Crystal record: HfWSi2C4 (P3m1)

The starting structure is that of SiC (P6_3mc), with 1/4 of the Si replaced by W and 1/4 of the Si replaced by Hf in one ordered arrangement.

How was it computed?
r2SCAN: meta-GGA DFT (our DFT code), gave the structure
PBEsol: plane-wave DFT (our DFT code), relaxed for itself
PET-MAD-S 1.6: machine-learned potential, relaxed for itself

Computing times, on virtual CPUs of a shared AMD EPYC server
Method | k-points | One run
r2SCAN (our DFT code) | 13×13×3 | 50 s on 1 CPU
r2SCAN (VASP) | 13×13×3 | not given
PBEsol (our DFT code) | 13×13×3 | 33 s on 1 CPU
OFR2 (VASP) | 13×13×3 | not given
r2SCAN+SOC (our DFT code) | 13×13×3 | 90 s on 1 CPU
HSE06 (VASP) | 7×7×2 | not given
HSE12s+SOC (our DFT code) | 7×7×2 | 3.1 min on 4 CPUs
PET-MAD-S 1.6 | n/a | under 1 s on 1 CPU
One run is the wall time to compute the 8-atom cell from scratch, at fixed geometry with those k-points, plus any analysis of its bands, orbitals and charges, which differs between methods.

The formation energy's elemental references include diamond-cubic C. The density of states is a broadened average over interpolated bands, and can be 20% or more from the value at the Fermi level itself.

Where are the atoms?
The crystal is trigonal (P3m1). Its primitive cell in JSON:
{"lattice_angstrom": [[3.2069, 0.0, 0.0], [-1.6034, 2.7772, 0.0], [0.0, 0.0, 11.0233]], "species": ["C", "C", "C", "C", "Si", "Si", "Hf", "W"], "fractional": [[0.0, 0.0, 0.7658], [0.6667, 0.3333, 0.2482], [0.3333, 0.6667, 0.4733], [0.3333, 0.6667, 0.0232], [0.6667, 0.3333, 0.4247], [0.3333, 0.6667, 0.1979], [0.3333, 0.6667, 0.677], [0.0, 0.0, 0.9418]]}

What is known of its stability?
At 0 K, PBEsol finds it unstable against strain.

What does the calculation predict?
Formation energy (eV/atom): r2SCAN gives 0.015, PBEsol gives 0.104, PET-MAD-S 1.6 gives −0.022
Volume per atom (Å³): r2SCAN gives 12.27, PBEsol gives 12.14, PET-MAD-S 1.6 gives 12.27
Density of states at E_F (states/eV per atom): r2SCAN gives 0.30, PBEsol gives 0.32
Highest phonon at Γ (cm⁻¹): PBEsol gives 748, PET-MAD-S 1.6 gives 802

It has no band gap in r2SCAN, and the states at the Fermi level are mainly W d and Hf d.